Relaxed structures: RuAl2

A uniaxial stress strained RuAl2 along [100]. Positive strain is tensile. The atoms and the rest of the lattice relaxed, so that the only stress is the imposed one.

RuAl2 (I4/mmm), -1% uniaxial strain along [100], relaxed in PBEsol (GPAW):
{"group": "Immm", "cell": {"a": 3.095, "b": 3.136, "c": 8.455}, "sites": [["Al", "4i", 0, 0, 0.341], ["Ru", "2a", 0, 0, 0]]}

RuAl2 (I4/mmm), +1% uniaxial strain along [100], relaxed in PBE (VASP):
{"group": "Immm", "cell": {"a": 3.142, "b": 3.182, "c": 8.444}, "sites": [["Al", "4i", 0, 0, 0.3403], ["Ru", "2a", 0, 0, 0]]}

RuAl2 (I4/mmm), +1% uniaxial strain along [100], relaxed in PBEsol (GPAW):
{"group": "Immm", "cell": {"a": 3.119, "b": 3.158, "c": 8.404}, "sites": [["Al", "4i", 0, 0, 0.3405], ["Ru", "2a", 0, 0, 0]]}

RuAl2 (I4/mmm), +1% uniaxial strain along [100], relaxed in SCAN (GPAW):
{"group": "Immm", "cell": {"a": 3.105, "b": 3.143, "c": 8.434}, "sites": [["Al", "4i", 0, 0, 0.3415], ["Ru", "2a", 0, 0, 0]]}

RuAl2 (I4/mmm), +2% uniaxial strain along [100], relaxed in PBE (VASP):
{"group": "Immm", "cell": {"a": 3.133, "b": 3.213, "c": 8.421}, "sites": [["Al", "4i", 0, 0, 0.34], ["Ru", "2a", 0, 0, 0]]}

RuAl2 (I4/mmm), +2% uniaxial strain along [100], relaxed in PBEsol (GPAW):
{"group": "Immm", "cell": {"a": 3.11, "b": 3.189, "c": 8.381}, "sites": [["Al", "4i", 0, 0, 0.3402], ["Ru", "2a", 0, 0, 0]]}

RuAl2 (I4/mmm), +2% uniaxial strain along [100], other dimensions held, relaxed in PBE (VASP):
{"group": "Immm", "cell": {"a": 3.15, "b": 3.213, "c": 8.468}, "sites": [["Al", "4i", 0, 0, 0.3404], ["Ru", "2a", 0, 0, 0]]}

RuAl2 (I4/mmm), +2% uniaxial strain along [100], other dimensions held, relaxed in PBEsol (GPAW):
{"group": "Immm", "cell": {"a": 3.126, "b": 3.189, "c": 8.434}, "sites": [["Al", "4i", 0, 0, 0.3406], ["Ru", "2a", 0, 0, 0]]}
